Relaxed structures: Mg2CdZnS4

Biaxial strain was applied to Mg2CdZnS4 in the (010) plane. Positive strain is tensile. Indices refer to the conventional cell of the ordered crystal (Pm). On the hexagonal axes of the simpler crystal in which Zn and Cd aren't told apart, (010) is of the type {11-20}. The atoms and the rest of the lattice relaxed, so that the only stress is the imposed one.

Mg2CdZnS4 (Pm), +0.75% biaxial strain in the (010) plane, relaxed in PBEsol (VASP):
{"group": "Pm", "cell": {"a": 6.925, "b": 3.942, "c": 6.965, "beta": 109.67}, "sites": [["Cd", "1a", 0.4994, 0, 0.5032], ["Mg", "1a", 0.0012, 0, 0.0005], ["Mg", "1b", 0.0014, 0.5, 0.5028], ["S", "1a", 0.1155, 0, 0.3706], ["S", "1a", 0.6209, 0, 0.8892], ["S", "1b", 0.136, 0.5, 0.8773], ["S", "1b", 0.6276, 0.5, 0.3568], ["Zn", "1b", 0.4981, 0.5, 0.9996]]}

Mg2CdZnS4 (Pm), +1.5% biaxial strain in the (010) plane, relaxed in PBEsol (VASP):
{"group": "Pm", "cell": {"a": 6.976, "b": 3.916, "c": 7.017, "beta": 109.67}, "sites": [["Cd", "1a", 0.4982, 0, 0.5036], ["Mg", "1a", 0.001, 0, 0.0014], ["Mg", "1b", 0.0004, 0.5, 0.5035], ["S", "1a", 0.1162, 0, 0.3702], ["S", "1a", 0.6215, 0, 0.8883], ["S", "1b", 0.1369, 0.5, 0.8769], ["S", "1b", 0.6279, 0.5, 0.3561], ["Zn", "1b", 0.4979, 0.5, 0]]}

Mg2CdZnS4 (Pm), +2.25% biaxial strain in the (010) plane, relaxed in PBEsol (VASP):
{"group": "Pm", "cell": {"a": 7.028, "b": 3.892, "c": 7.069, "beta": 109.67}, "sites": [["Cd", "1a", 0.4972, 0, 0.504], ["Mg", "1a", 0.0009, 0, 0.0022], ["Mg", "1b", 0.9995, 0.5, 0.504], ["S", "1a", 0.1169, 0, 0.3698], ["S", "1a", 0.622, 0, 0.8875], ["S", "1b", 0.1377, 0.5, 0.8764], ["S", "1b", 0.6281, 0.5, 0.3555], ["Zn", "1b", 0.4977, 0.5, 0.0006]]}

Mg2CdZnS4 (Pm), +2.25% biaxial strain in the (010) plane, other dimensions held, relaxed in PBEsol (VASP):
{"group": "Pm", "cell": {"a": 7.028, "b": 3.969, "c": 7.069, "beta": 109.67}, "sites": [["Cd", "1a", 0.4986, 0, 0.5028], ["Mg", "1a", 0.0015, 0, 0.0015], ["Mg", "1b", 0.0009, 0.5, 0.5027], ["S", "1a", 0.1164, 0, 0.3708], ["S", "1a", 0.6208, 0, 0.8883], ["S", "1b", 0.1364, 0.5, 0.8771], ["S", "1b", 0.6274, 0.5, 0.3567], ["Zn", "1b", 0.498, 0.5, 0.0001]]}
